Relaxed structures: Mn2PBr

In Mn2PBr, every Br atom was replaced by Cl or I. Each began in the structure of Mn2PBr, and the atoms and the lattice relaxed within its symmetry.

Mn2PI (R-3m), held on the lattice of Mn2PBr, spin-polarized, relaxed in PBEsol (Quantum ESPRESSO):
{"group": "R-3m", "cell": {"a": 3.617, "c": 17.313}, "sites": [["I", "3a", 0, 0, 0], ["Mn", "6c", 0, 0, 0.2154], ["P", "3b", 0, 0, 0.5]]}
